Relaxed structures: FeF2

Films of FeF2 with (001) faces were cut to different thicknesses. Each has the bulk's composition, and bare surfaces. The in-plane lattice was held at the bulk's, and all atoms relaxed.

FeF2 (P42/mnm), spin-polarized, not the ground state, relaxed in PBEsol (Quantum ESPRESSO):
{"group": "P4_2/mnm", "cell": {"a": 5.012, "c": 2.789}, "sites": [["F", "4f", 0.2163, 0.7837, 0.5], ["Fe", "2a", 0, 0, 0]]}

The (001) surface of FeF2 (P42/mnm), 4.2 Å film, spin-polarized, not the ground state, relaxed in PBEsol (Quantum ESPRESSO):
9
Lattice="5.0114 0 0 0 5.0114 0 0 0 15.8206" pbc="T T F"
F 1.348 1.348 6.555
F 3.663 3.663 6.555
Fe 0 0 6.736
F 3.869 1.143 7.91
Fe 2.506 2.506 7.91
F 1.143 3.869 7.91
Fe 0 0 9.084
F 1.348 1.348 9.266
F 3.663 3.663 9.266

The (001) surface of FeF2 (P42/mnm), 5.6 Å film, spin-polarized, not the ground state, relaxed in PBEsol (Quantum ESPRESSO):
12
Lattice="5.0114 0 0 0 5.0114 0 0 0 17.2308" pbc="T T F"
F 1.334 1.334 6.578
F 3.677 3.677 6.578
Fe 0 0 6.902
Fe 2.506 2.506 7.822
F 3.866 1.145 7.977
F 1.145 3.866 7.977
F 1.361 1.361 9.254
F 3.651 3.651 9.254
Fe 0 0 9.408
Fe 2.506 2.506 10.329
F 3.84 1.172 10.653
F 1.172 3.84 10.653

The (001) surface of FeF2 (P42/mnm), 7.1 Å film, spin-polarized, not the ground state, relaxed in PBEsol (Quantum ESPRESSO):
15
Lattice="5.0114 0 0 0 5.0114 0 0 0 18.6411" pbc="T T F"
F 1.332 1.332 6.584
F 3.679 3.679 6.584
Fe 0 0 6.785
Fe 2.506 2.506 7.908
F 3.879 1.132 7.963
F 1.132 3.879 7.963
Fe 0 0 9.321
F 1.417 1.417 9.321
F 3.595 3.595 9.321
F 3.879 1.132 10.678
Fe 2.506 2.506 10.733
F 1.132 3.879 10.678
Fe 0 0 11.856
F 1.332 1.332 12.057
F 3.679 3.679 12.057
